Relaxed structures: BiSb3Se3Te3

Sheets with different numbers of (100) layers were taken from layered BiSb3Se3Te3, stacked as in the bulk. Indices refer to the conventional cell of the ordered crystal (Cm). Each sheet stands free in vacuum, and its atoms and in-plane lattice relaxed.

A sheet of BiSb3Se3Te3 (Cm), 1 layer, relaxed in PBE+D3(BJ) (VASP):
10
Lattice="7.1863 0 0 0 4.1509 0 0 0 20.3489" pbc="T T F"
Te 1.264 2.075 6.459
Se 4.73 0 6.708
Sb 2.458 0 8.199
Bi 5.961 2.075 8.318
Te 3.546 2.075 10.347
Te 0.035 0 10.362
Sb 4.8 0 12.312
Sb 1.179 2.075 12.459
Se 5.974 2.075 13.847
Se 2.391 0 13.88

A sheet of BiSb3Se3Te3 (Cm), 2 layers, relaxed in PBE+D3(BJ) (VASP):
20
Lattice="7.2085 0 0 0 4.1637 0 0 0 30.0569" pbc="T T F"
Te 1.27 2.082 6.437
Se 4.741 0 6.689
Sb 2.454 0 8.183
Bi 5.979 2.082 8.272
Te 0.039 0 10.327
Te 3.559 2.082 10.313
Sb 4.805 0 12.268
Sb 1.194 2.082 12.396
Se 2.426 0 13.83
Se 5.972 2.082 13.811
Te 0.002 0 16.233
Se 3.495 2.082 16.443
Sb 1.219 2.082 17.962
Bi 4.716 0 18.064
Te 2.304 0 20.101
Te 5.989 2.082 20.094
Sb 3.564 2.082 22.057
Sb 7.141 0 22.193
Se 4.743 0 23.579
Se 1.144 2.082 23.609
